CuAlSnTe4 (I-4)

This crystal was built from CuAlSnSe4 (I-4) by replacing Se by Te.

How was it computed?
The geometry is from HSE06 (our DFT code, 420 eV cutoff) under symmetry constraints. Values from r2SCAN (our DFT code), the machine-learned potential MACE-MPA-0 and LAK (VASP) follow a separate relaxation.

Computing times, on virtual CPUs of a shared AMD EPYC server
Method | k-points | One run
HSE06 (our DFT code) | 4×4×4 | 96 s on 2 CPUs
r2SCAN (our DFT code) | 6×6×6 | 94 s on 1 CPU
LAK (VASP) | 6×6×6 | not given
TASK (GPAW) | 6×6×6 | not given
DD-RSH-CAM (VASP) | 4×4×4 | not given
MACE-MPA-0 | n/a | under 1 s on 1 CPU
One run is the wall time to compute the 7-atom cell from scratch, at fixed geometry with those k-points, plus any analysis of its bands, orbitals and charges, which differs between methods. One run of DD-RSH-CAM (VASP) leaves out the run for its permittivity. Semilocal runs correct the energies, forces and stresses of HSE06 (our DFT code) for a coarse k-mesh, and a single run's time leaves them out.

Spin-orbit coupling is left out of the properties listed below, though the crystal holds Te.

Where are the atoms?
The crystal is tetragonal (I-4). Its primitive cell in POSCAR format:
CuAlSnTe4
1.0
-3.0413 3.0413 6.0186
3.0413 -3.0413 6.0186
3.0413 3.0413 -6.0186
Al Cu Te Sn
1 1 4 1
Direct
0.5 0.5 0
0 0 0
0.3945 0.8962 0.0418
0.1038 0.1456 0.4982
0.8544 0.3526 0.9582
0.6474 0.6055 0.5018
0.25 0.75 0.5

Al has 4 Te at 2.63 Å; Cu has 4 Te at 2.62 Å; Sn has 4 Te at 2.78 Å.

What is known of its stability?
At 0 K, HSE06 finds no imaginary vibration at the zone centre.

What does the calculation predict?
Property | Method and value
Band gap (eV) | HSE06 gives 0.97, r2SCAN gives 0.42, LAK gives 0.61
Formation energy (eV/atom) | HSE06 gives −0.368, r2SCAN gives −0.324, MACE-MPA-0 gives −0.284
Volume per atom (Å³) | HSE06 gives 31.81, r2SCAN gives 31.74, MACE-MPA-0 gives 32.21, LAK gives 33.70
Bulk modulus (GPa) | MACE-MPA-0 gives 28
Harmonic-mean electron mass (m_e) | r2SCAN gives 0.393
Harmonic-mean hole mass (m_e) | r2SCAN gives 0.28
Shear modulus (GPa) | MACE-MPA-0 gives 15

Local-orbital AM05 in the program SIESTA disagrees on the band gap, giving 0.00 eV. PBEsol in our DFT code disagrees on the band gap, giving 0.00 eV.